Relaxed structures: Zn2SeTe

In Zn2SeTe, one Se atom in 6 (site 2 of 2) was replaced by P, Cl or Sb. All runs used one cell of 24 atoms, in which the atoms and the lattice relaxed.

P substituting for Se (site 2 of 2) in Zn2SeTe (Pmm2), 1 in 6, relaxed in r2SCAN:
{"group": "Amm2", "cell": {"a": 12.391, "b": 8.283, "c": 11.791}, "sites": [["P", "2a", 0, 0, 0.8758], ["Se", "2a", 0, 0, 0.3764], ["Se", "8f", 0.1535, 0.249, 0.625], ["Te", "4c", 0.32, 0, 0.8744], ["Te", "4c", 0.3213, 0, 0.3753], ["Te", "4e", 0.5, 0.2496, 0.1248], ["Zn", "2b", 0.5, 0, 0.2601], ["Zn", "2b", 0.5, 0, 0.7586], ["Zn", "4c", 0.1404, 0, 0.7451], ["Zn", "4c", 0.1498, 0, 0.2406], ["Zn", "4d", 0, 0.2348, 0.9846], ["Zn", "8f", 0.3166, 0.2494, 0.0099]]}

P substituting for Se (site 2 of 2) in Zn2SeTe (Pmm2), 1 in 6, relaxed in PBEsol:
{"group": "Amm2", "cell": {"a": 12.301, "b": 8.222, "c": 11.711}, "sites": [["P", "2a", 0, 0, 0.876], ["Se", "2a", 0, 0, 0.3772], ["Se", "8f", 0.1533, 0.2489, 0.6251], ["Te", "4c", 0.3198, 0, 0.8738], ["Te", "4c", 0.3211, 0, 0.3753], ["Te", "4e", 0.5, 0.2493, 0.1244], ["Zn", "2b", 0.5, 0, 0.2601], ["Zn", "2b", 0.5, 0, 0.7585], ["Zn", "4c", 0.1406, 0, 0.7452], ["Zn", "4c", 0.1499, 0, 0.2407], ["Zn", "4d", 0, 0.2353, 0.9849], ["Zn", "8f", 0.3167, 0.2491, 0.0098]]}

Cl substituting for Se (site 2 of 2) in Zn2SeTe (Pmm2), 1 in 6, relaxed in r2SCAN:
{"group": "Amm2", "cell": {"a": 12.538, "b": 8.434, "c": 11.845}, "sites": [["Cl", "2a", 0, 0, 0.8624], ["Se", "2a", 0, 0, 0.3705], ["Se", "8f", 0.1561, 0.2488, 0.1245], ["Te", "4c", 0.3227, 0, 0.8792], ["Te", "4c", 0.3235, 0, 0.3766], ["Te", "4e", 0.5, 0.2489, 0.6279], ["Zn", "2b", 0.5, 0, 0.2575], ["Zn", "2b", 0.5, 0, 0.7601], ["Zn", "4c", 0.156, 0, 0.242], ["Zn", "4c", 0.1636, 0, 0.7344], ["Zn", "4d", 0, 0.235, 0.497], ["Zn", "8f", 0.321, 0.2485, 0.5094]]}

Cl substituting for Se (site 2 of 2) in Zn2SeTe (Pmm2), 1 in 6, relaxed in PBEsol:
{"group": "Amm2", "cell": {"a": 12.475, "b": 8.36, "c": 11.743}, "sites": [["Cl", "2a", 0, 0, 0.8656], ["Se", "2a", 0, 0, 0.37], ["Se", "8f", 0.1559, 0.2487, 0.1244], ["Te", "4c", 0.3228, 0, 0.8785], ["Te", "4c", 0.3236, 0, 0.376], ["Te", "4e", 0.5, 0.2489, 0.6271], ["Zn", "2b", 0.5, 0, 0.2572], ["Zn", "2b", 0.5, 0, 0.7598], ["Zn", "4c", 0.1563, 0, 0.242], ["Zn", "4c", 0.1625, 0, 0.7354], ["Zn", "4d", 0, 0.2358, 0.4968], ["Zn", "8f", 0.3209, 0.2485, 0.5095]]}

Sb substituting for Se (site 2 of 2) in Zn2SeTe (Pmm2), 1 in 6, relaxed in r2SCAN:
{"group": "Amm2", "cell": {"a": 12.297, "b": 8.428, "c": 12.038}, "sites": [["Sb", "2a", 0, 0, 0.8795], ["Se", "2a", 0, 0, 0.3766], ["Se", "8f", 0.1584, 0.2489, 0.1262], ["Te", "4c", 0.3213, 0, 0.8762], ["Te", "4c", 0.323, 0, 0.3773], ["Te", "4e", 0.5, 0.2488, 0.1265], ["Zn", "2b", 0.5, 0, 0.2572], ["Zn", "2b", 0.5, 0, 0.7539], ["Zn", "4c", 0.153, 0, 0.2438], ["Zn", "4c", 0.1553, 0, 0.7312], ["Zn", "4d", 0, 0.2446, 0.4954], ["Zn", "8f", 0.3197, 0.2498, 0.0069]]}

Sb substituting for Se (site 2 of 2) in Zn2SeTe (Pmm2), 1 in 6, relaxed in PBEsol:
{"group": "Amm2", "cell": {"a": 12.259, "b": 8.342, "c": 11.94}, "sites": [["Sb", "2a", 0, 0, 0.8785], ["Se", "2a", 0, 0, 0.3764], ["Se", "8f", 0.1587, 0.249, 0.1259], ["Te", "4c", 0.3226, 0, 0.8755], ["Te", "4c", 0.323, 0, 0.3769], ["Te", "4e", 0.5, 0.249, 0.1258], ["Zn", "2b", 0.5, 0, 0.2572], ["Zn", "2b", 0.5, 0, 0.7542], ["Zn", "4c", 0.1533, 0, 0.2434], ["Zn", "4c", 0.1561, 0, 0.7332], ["Zn", "4d", 0, 0.2441, 0.4968], ["Zn", "8f", 0.32, 0.2493, 0.0067]]}
